Tetragonal CoFePt6 from first principles

This crystal was derived from MnFeNi6 (Fm-3m; itself made from Ni3Fe by substitution) by replacing Ni by Pt, then replacing Mn by Co.

The geometry is from PBEsol (VASP, 500 eV cutoff) under symmetry constraints. Single-point runs followed with r2SCAN (our DFT code). Values from the machine-learned potential MACE-MPA-0 follow a separate relaxation.

Computing times, on virtual CPUs of a shared Intel Xeon (Granite Rapids) server
Method | k-points | One run
PBEsol (VASP) | 6×6×5 | not given
r2SCAN (our DFT code) | 6×6×5 | 93 s on 6 CPUs
MACE-MPA-0 | n/a | under 1 s on 1 CPU
One run is the wall time to compute the 16-atom cell from scratch, at fixed geometry with those k-points, plus any analysis of its bands, orbitals and charges, which differs between methods.

The relaxed crystal lies within 0.1 Å of the higher symmetry Fm-3m. In a test of crystals so near a higher symmetry, about one in twenty had stopped over 1 meV per atom short of its minimum. The density of states is a broadened average over interpolated bands, and can be 20% or more from the value at the Fermi level itself. Bulk CoFePt6 was computed with one antiparallel order, which can lower its symmetry. At its relaxed geometry under PBEsol, the parallel order ends within 15 meV per magnetic atom, so the true order is left open.

The crystal is tetragonal (I4/mmm). Its 16-atom cell in extended XYZ format, in Å:
16
Lattice="-2.7241 -2.7241 -3.8525 2.7241 2.7241 -3.8525 5.3991 -5.3991 0" pbc="T T T"
Co 0 0 0
Co 2.7 -2.7 -3.853
Fe 2.7 -2.7 0
Fe 0 0 -3.853
Pt 1.362 1.362 -1.926
Pt 5.411 -2.687 -3.853
Pt 4.049 -4.049 -5.779
Pt 4.062 -1.337 -1.926
Pt 2.687 -5.411 -3.853
Pt 4.049 -4.049 -1.926
Pt 1.337 -4.062 -1.926
Pt -0.012 -2.712 -3.853
Pt 1.35 -1.35 -1.926
Pt -1.362 -1.362 -1.926
Pt 2.712 0.012 -3.853
Pt 1.35 -1.35 -5.779

At 0 K, MACE-MPA-0 finds no imaginary vibration in a supercell of 64 atoms.

Property | PBEsol | MACE-MPA-0 | r2SCAN
Formation energy (eV/atom) | −0.117 | −0.135 | n/a
Volume per atom (Å³) | 14.17 | 14.83 | n/a
Bulk modulus (GPa) | n/a | 250 | n/a
Density of states within 0.4 eV of E_F (states/eV per atom) | 1.20 | n/a | 0.79

It has no band gap in PBEsol, and the states at the Fermi level are mainly Pt d and Co d.